Sn4P5 (C2/m)

Sn4P5 was built from Zr4N5 (C2/m) by replacing Zr by Sn, then replacing N by P.

Method
The geometry is from PBEsol (our DFT code, 420 eV cutoff) under symmetry constraints. Single-point runs followed with the hybrid HSE06 (our DFT code). Values from the machine-learned potential SevenNet-l3i5 follow a separate relaxation.

Computing times, on virtual CPUs of a shared AMD EPYC server
Method | k-points | One run
PBEsol (our DFT code) | 9×9×9 | 1.8 min on 1 CPU
r2SCAN (VASP) | 9×9×9 | not given
MS-B86bl (VASP) | 9×9×9 | not given
HSE06 (our DFT code) | 9×9×9 | 63 s on 16 CPUs
SevenNet-l3i5 | n/a | under 1 s on 1 CPU
One run is the wall time to compute the 9-atom cell from scratch, at fixed geometry with those k-points, plus any analysis of its bands, orbitals and charges, which differs between methods.

The formation energy's elemental references include orthorhombic P. HSE06 tends to make a metal's bands too wide and its moments too large, so a GGA is often nearer to measurement. The density of states is a broadened average over interpolated bands, and can be 20% or more from the value at the Fermi level itself.

Structure
The crystal is monoclinic (C2/m). Its primitive cell in fractional coordinates:
a, b, c = 3.887, 6.519, 8.51 Å; α, β, γ = 71.54°, 103.2°, 107.35°
P 0 0 0
P 0.7872 0.3773 0.1971
P 0.2128 0.6227 0.8029
P 0.5909 0.7623 0.4194
P 0.4091 0.2377 0.5806
Sn 0.8166 0.9497 0.6835
Sn 0.1834 0.0503 0.3165
Sn 0.6067 0.3194 0.8941
Sn 0.3933 0.6806 0.1059

Stability
At 0 K, PBEsol finds no imaginary vibration at the zone centre, though SevenNet-l3i5 finds it unstable, with imaginary vibration at the zone centre (down to 83i cm⁻¹). In PBEsol it is unstable against its elements.

Properties
Property | PBEsol | HSE06 | SevenNet-l3i5
Formation energy (eV/atom) | 0.109 | n/a | 0.143
Volume per atom (Å³) | 21.46 | n/a | 23.69
Bulk modulus (GPa) | 44 | n/a | 47
Density of states at E_F (states/eV per atom) | 0.44 | 0.32 | n/a
Shear modulus (GPa) | 24 | n/a | 20
Debye temperature from elasticity (K) | 250 | n/a | 234
Highest phonon at Γ (cm⁻¹) | 255 | n/a | 289

It has no band gap in PBEsol, and the states at the Fermi level are mainly P p. It has none in HSE06 either.